Relaxed structures: ZnSiN2

Hydrostatic pressure was applied to ZnSiN2. The atoms and the lattice relaxed at each pressure.

ZnSiN2 (P-6m2), at 2 GPa, relaxed in rev-vdW-DF2 (VASP):
{"group": "P-6m2", "cell": {"a": 3.17, "c": 5.389}, "sites": [["N", "1c", "1/3", "2/3", 0], ["N", "1f", "2/3", "1/3", 0.5], ["Si", "1a", 0, 0, 0], ["Zn", "1d", "1/3", "2/3", 0.5]]}

ZnSiN2 (P-6m2), at 4 GPa, relaxed in rev-vdW-DF2 (VASP):
{"group": "P-6m2", "cell": {"a": 3.163, "c": 5.279}, "sites": [["N", "1c", "1/3", "2/3", 0], ["N", "1f", "2/3", "1/3", 0.5], ["Si", "1a", 0, 0, 0], ["Zn", "1d", "1/3", "2/3", 0.5]]}

ZnSiN2 (P-6m2), at 8 GPa, relaxed in rev-vdW-DF2 (VASP):
{"group": "P-6m2", "cell": {"a": 3.151, "c": 5.101}, "sites": [["N", "1c", "1/3", "2/3", 0], ["N", "1f", "2/3", "1/3", 0.5], ["Si", "1a", 0, 0, 0], ["Zn", "1d", "1/3", "2/3", 0.5]]}
